Relaxed structures: PdO

In PdO, every Pd atom was replaced by Ni, Cu or Pb. Each began in the structure of PdO, and the atoms and the lattice relaxed within its symmetry.

NiO (P42/mmc), relaxed in PBEsol (VASP):
{"group": "P4_2/mmc", "cell": {"a": 2.782, "c": 4.96}, "sites": [["Ni", "2c", 0, 0.5, 0], ["O", "2e", 0, 0, 0.25]]}

PbO (P42/mmc), unstable to distortion according to a learned potential, relaxed in PBEsol (VASP):
{"group": "P4_2/mmc", "cell": {"a": 3.468, "c": 6.562}, "sites": [["O", "2e", 0, 0, 0.25], ["Pb", "2c", 0, 0.5, 0]]}

PbO (P42/mmc), unstable to distortion according to a learned potential, relaxed in r2SCAN (VASP):
{"group": "P4_2/mmc", "cell": {"a": 3.466, "c": 6.564}, "sites": [["O", "2e", 0, 0, 0.25], ["Pb", "2c", 0, 0.5, 0]]}

PbO (P42/mmc), unstable to distortion according to a learned potential, relaxed in PBE (SIESTA):
{"group": "P4_2/mmc", "cell": {"a": 3.598, "c": 6.655}, "sites": [["O", "2e", 0, 0, 0.25], ["Pb", "2c", 0, 0.5, 0]]}

NiO (P42/mmc), held on the lattice of PdO, spin-polarized, relaxed in PBEsol (VASP):
{"group": "P4_2/mmc", "cell": {"a": 3.032, "c": 5.345}, "sites": [["Ni", "2c", 0, 0.5, 0], ["O", "2e", 0, 0, 0.25]]}
